Relaxed structures: CoCu

Hydrostatic pressure was applied to CoCu. The atoms and the lattice relaxed at each pressure.

CoCu (Cmmm), spin-polarized, unstable to distortion according to a learned potential, relaxed in PBEsol (Quantum ESPRESSO):
{"group": "Cmmm", "cell": {"a": 2.601, "b": 4.033, "c": 4.173}, "sites": [["Co", "2c", 0, 0.5, 0.5], ["Cu", "2a", 0, 0, 0]]}

CoCu (Cmmm), at 5 GPa, spin-polarized, relaxed in PBEsol (Quantum ESPRESSO):
{"group": "Cmmm", "cell": {"a": 2.588, "b": 3.998, "c": 4.131}, "sites": [["Co", "2c", 0, 0.5, 0.5], ["Cu", "2a", 0, 0, 0]]}

CoCu (Cmmm), at 10 GPa, spin-polarized, relaxed in PBEsol (Quantum ESPRESSO):
{"group": "Cmmm", "cell": {"a": 2.577, "b": 3.966, "c": 4.092}, "sites": [["Co", "2c", 0, 0.5, 0.5], ["Cu", "2a", 0, 0, 0]]}

CoCu (Cmmm), at 20 GPa, spin-polarized, relaxed in PBEsol (Quantum ESPRESSO):
{"group": "Cmmm", "cell": {"a": 2.557, "b": 3.912, "c": 4.028}, "sites": [["Co", "2c", 0, 0.5, 0.5], ["Cu", "2a", 0, 0, 0]]}
